Relaxed structures: InAl3BN5

In InAl3BN5, every In atom was replaced by Sc or Ga. Each began in the structure of InAl3BN5, and the atoms and the lattice relaxed within its symmetry.

InAl3BN5 (R3m), unstable to distortion according to a learned potential, relaxed in HSE06 (VASP):
{"group": "R3m", "cell": {"a": 3.077, "c": 38.165}, "sites": [["Al", "3a", 0, 0, 0.0033], ["Al", "3a", 0, 0, 0.4028], ["Al", "3a", 0, 0, 0.8024], ["B", "3a", 0, 0, 0.192], ["In", "3a", 0, 0, 0.5951], ["N", "3a", 0, 0, 0.1527], ["N", "3a", 0, 0, 0.354], ["N", "3a", 0, 0, 0.5388], ["N", "3a", 0, 0, 0.7536], ["N", "3a", 0, 0, 0.9553]]}

InAl3BN5 (R3m), unstable to distortion according to a learned potential, relaxed in PBEsol (VASP):
{"group": "R3m", "cell": {"a": 3.08, "c": 38.324}, "sites": [["Al", "3a", 0, 0, 0.0033], ["Al", "3a", 0, 0, 0.4028], ["Al", "3a", 0, 0, 0.8024], ["B", "3a", 0, 0, 0.1921], ["In", "3a", 0, 0, 0.5949], ["N", "3a", 0, 0, 0.1528], ["N", "3a", 0, 0, 0.354], ["N", "3a", 0, 0, 0.5387], ["N", "3a", 0, 0, 0.7537], ["N", "3a", 0, 0, 0.9553]]}

ScAl3BN5 (R3m), unstable to distortion according to a learned potential, relaxed in PBEsol (VASP):
{"group": "R3m", "cell": {"a": 3.065, "c": 37.953}, "sites": [["Al", "3a", 0, 0, 0.197], ["Al", "3a", 0, 0, 0.5972], ["Al", "3a", 0, 0, 0.9975], ["B", "3a", 0, 0, 0.8069], ["N", "3a", 0, 0, 0.0468], ["N", "3a", 0, 0, 0.2466], ["N", "3a", 0, 0, 0.4601], ["N", "3a", 0, 0, 0.6468], ["N", "3a", 0, 0, 0.8469], ["Sc", "3a", 0, 0, 0.4043]]}

ScAl3BN5 (R3m), unstable to distortion according to a learned potential, relaxed in r2SCAN (VASP):
{"group": "R3m", "cell": {"a": 3.069, "c": 37.935}, "sites": [["Al", "3a", 0, 0, 0.1972], ["Al", "3a", 0, 0, 0.5972], ["Al", "3a", 0, 0, 0.9972], ["B", "3a", 0, 0, 0.8073], ["N", "3a", 0, 0, 0.0463], ["N", "3a", 0, 0, 0.2466], ["N", "3a", 0, 0, 0.4602], ["N", "3a", 0, 0, 0.6466], ["N", "3a", 0, 0, 0.8473], ["Sc", "3a", 0, 0, 0.4041]]}

GaAl3BN5 (R3m), unstable to distortion according to a learned potential, relaxed in PBEsol (VASP):
{"group": "R3m", "cell": {"a": 3.022, "c": 37.046}, "sites": [["Al", "3a", 0, 0, 0.0004], ["Al", "3a", 0, 0, 0.196], ["Al", "3a", 0, 0, 0.5982], ["B", "3a", 0, 0, 0.8038], ["Ga", "3a", 0, 0, 0.4042], ["N", "3a", 0, 0, 0.0507], ["N", "3a", 0, 0, 0.2466], ["N", "3a", 0, 0, 0.4566], ["N", "3a", 0, 0, 0.6488], ["N", "3a", 0, 0, 0.8448]]}

GaAl3BN5 (R3m), unstable to distortion according to a learned potential, relaxed in r2SCAN (VASP):
{"group": "R3m", "cell": {"a": 3.022, "c": 36.984}, "sites": [["Al", "3a", 0, 0, 0.0001], ["Al", "3a", 0, 0, 0.1961], ["Al", "3a", 0, 0, 0.5981], ["B", "3a", 0, 0, 0.8041], ["Ga", "3a", 0, 0, 0.4041], ["N", "3a", 0, 0, 0.0504], ["N", "3a", 0, 0, 0.2466], ["N", "3a", 0, 0, 0.4566], ["N", "3a", 0, 0, 0.6487], ["N", "3a", 0, 0, 0.8451]]}

GaAl3BN5 (R3m), held on the lattice of InAl3BN5, relaxed in HSE06 (VASP):
{"group": "R3m", "cell": {"a": 3.077, "c": 38.165}, "sites": [["Al", "3a", 0, 0, 0.4018], ["Al", "3a", 0, 0, 0.8041], ["Al", "3a", 0, 0, 0.9997], ["B", "3a", 0, 0, 0.1956], ["Ga", "3a", 0, 0, 0.5959], ["N", "3a", 0, 0, 0.1552], ["N", "3a", 0, 0, 0.3513], ["N", "3a", 0, 0, 0.5434], ["N", "3a", 0, 0, 0.7536], ["N", "3a", 0, 0, 0.9494]]}

GaAl3BN5 (R3m), held on the lattice of InAl3BN5, relaxed in PBEsol (VASP):
{"group": "R3m", "cell": {"a": 3.08, "c": 38.324}, "sites": [["Al", "3a", 0, 0, 0.4018], ["Al", "3a", 0, 0, 0.8041], ["Al", "3a", 0, 0, 0.9996], ["B", "3a", 0, 0, 0.1958], ["Ga", "3a", 0, 0, 0.5957], ["N", "3a", 0, 0, 0.1554], ["N", "3a", 0, 0, 0.3513], ["N", "3a", 0, 0, 0.5434], ["N", "3a", 0, 0, 0.7536], ["N", "3a", 0, 0, 0.9493]]}

GaAl3BN5 (R3m), held on the lattice of InAl3BN5, relaxed in r2SCAN (VASP):
{"group": "R3m", "cell": {"a": 3.083, "c": 38.27}, "sites": [["Al", "3a", 0, 0, 0.4019], ["Al", "3a", 0, 0, 0.8039], ["Al", "3a", 0, 0, 0.9998], ["B", "3a", 0, 0, 0.1955], ["Ga", "3a", 0, 0, 0.5959], ["N", "3a", 0, 0, 0.155], ["N", "3a", 0, 0, 0.3514], ["N", "3a", 0, 0, 0.5434], ["N", "3a", 0, 0, 0.7535], ["N", "3a", 0, 0, 0.9497]]}
